Relaxed structures: CaGeF6

The crystal structure of CaGeF6 was changed from R-3 to Fm-3m or R-3m. The composition was held, and the atoms and the lattice relaxed within each structure's symmetry.

CaGeF6 (R-3), relaxed in vdW-DF2 (VASP):
{"group": "R-3", "cell": {"a": 5.275, "c": 14.556}, "sites": [["Ca", "3a", 0, 0, 0], ["F", "18f", 0.0081, 0.7173, 0.5742], ["Ge", "3b", 0, 0, 0.5]]}

CaGeF6 (R-3), relaxed in PBEsol+D3 (SIESTA):
{"group": "R-3", "cell": {"a": 5.032, "c": 14.32}, "sites": [["Ca", "3a", 0, 0, 0], ["F", "18f", 0.0171, 0.7132, 0.4257], ["Ge", "3b", 0, 0, 0.5]]}

CaGeF6 (Fm-3m), relaxed in vdW-DF2 (VASP):
{"group": "Fm-3m", "cell": {"a": 8.251}, "sites": [["Ca", "4a", 0, 0, 0], ["F", "24e", 0, 0, 0.2755], ["Ge", "4b", 0, 0, 0.5]]}

CaGeF6 (R-3m), unstable to distortion according to a learned potential, relaxed in PBEsol (our DFT code):
{"group": "R-3m", "cell": {"a": 6.977, "c": 6.613}, "sites": [["Ca", "3a", 0, 0, 0], ["F", "18h", 0.0967, 0.5483, 0.3336], ["Ge", "3b", 0, 0, 0.5]]}

CaGeF6 (R-3m), unstable to distortion according to a learned potential, relaxed in vdW-DF2 (VASP):
{"group": "R-3m", "cell": {"a": 7.067, "c": 6.833}, "sites": [["Ca", "3a", 0, 0, 0], ["F", "18h", 0.0938, 0.5469, 0.3327], ["Ge", "3b", 0, 0, 0.5]]}

CaGeF6 (R-3m), unstable to distortion according to a learned potential, relaxed in PBEsol+D3 (SIESTA):
{"group": "R-3m", "cell": {"a": 6.943, "c": 6.616}, "sites": [["Ca", "3a", 0, 0, 0], ["F", "18h", 0.0941, 0.5471, 0.3361], ["Ge", "3b", 0, 0, 0.5]]}
